Relaxed structures: Nb2V3N5

In Nb2V3N5, every Nb atom was replaced by Ti, Hf or Ta. Each began in the structure of Nb2V3N5, and the atoms and the lattice relaxed within its symmetry.

Nb2V3N5 (P-6m2), relaxed in PBEsol (Quantum ESPRESSO):
{"group": "P-6m2", "cell": {"a": 2.813, "c": 13.59}, "sites": [["N", "1f", "2/3", "1/3", 0.5], ["N", "2i", "2/3", "1/3", 0.0944], ["N", "2i", "2/3", "1/3", 0.31], ["Nb", "2g", 0, 0, 0.2023], ["V", "1a", 0, 0, 0], ["V", "2g", 0, 0, 0.4047]]}

Ti2V3N5 (P-6m2), spin-polarized, relaxed in r2SCAN (VASP) (doubtful):
{"group": "P-6m2", "cell": {"a": 2.795, "c": 13.328}, "sites": [["N", "1f", "2/3", "1/3", 0.5], ["N", "2i", "2/3", "1/3", 0.0965], ["N", "2i", "2/3", "1/3", 0.3054], ["Ti", "2g", 0, 0, 0.2006], ["V", "1a", 0, 0, 0], ["V", "2g", 0, 0, 0.4016]]}

Hf2V3N5 (P-6m2), relaxed in r2SCAN (VASP):
{"group": "P-6m2", "cell": {"a": 2.884, "c": 13.7}, "sites": [["Hf", "2g", 0, 0, 0.2023], ["N", "1f", "2/3", "1/3", 0.5], ["N", "2i", "2/3", "1/3", 0.0932], ["N", "2i", "2/3", "1/3", 0.3121], ["V", "1a", 0, 0, 0], ["V", "2g", 0, 0, 0.4051]]}

Ta2V3N5 (P-6m2), relaxed in PBEsol (Quantum ESPRESSO):
{"group": "P-6m2", "cell": {"a": 2.815, "c": 13.605}, "sites": [["N", "1f", "2/3", "1/3", 0.5], ["N", "2i", "2/3", "1/3", 0.0949], ["N", "2i", "2/3", "1/3", 0.3095], ["Ta", "2g", 0, 0, 0.2023], ["V", "1a", 0, 0, 0], ["V", "2g", 0, 0, 0.4049]]}

Hf2V3N5 (P-6m2), held on the lattice of Nb2V3N5, relaxed in PBEsol (Quantum ESPRESSO):
{"group": "P-6m2", "cell": {"a": 2.813, "c": 13.59}, "sites": [["Hf", "2g", 0, 0, 0.2025], ["N", "1f", "2/3", "1/3", 0.5], ["N", "2i", "2/3", "1/3", 0.0919], ["N", "2i", "2/3", "1/3", 0.3138], ["V", "1a", 0, 0, 0], ["V", "2g", 0, 0, 0.4054]]}

Hf2V3N5 (P-6m2), held on the lattice of Nb2V3N5, relaxed in r2SCAN (VASP):
{"group": "P-6m2", "cell": {"a": 2.834, "c": 13.683}, "sites": [["Hf", "2g", 0, 0, 0.2024], ["N", "1f", "2/3", "1/3", 0.5], ["N", "2i", "2/3", "1/3", 0.0926], ["N", "2i", "2/3", "1/3", 0.3128], ["V", "1a", 0, 0, 0], ["V", "2g", 0, 0, 0.4052]]}
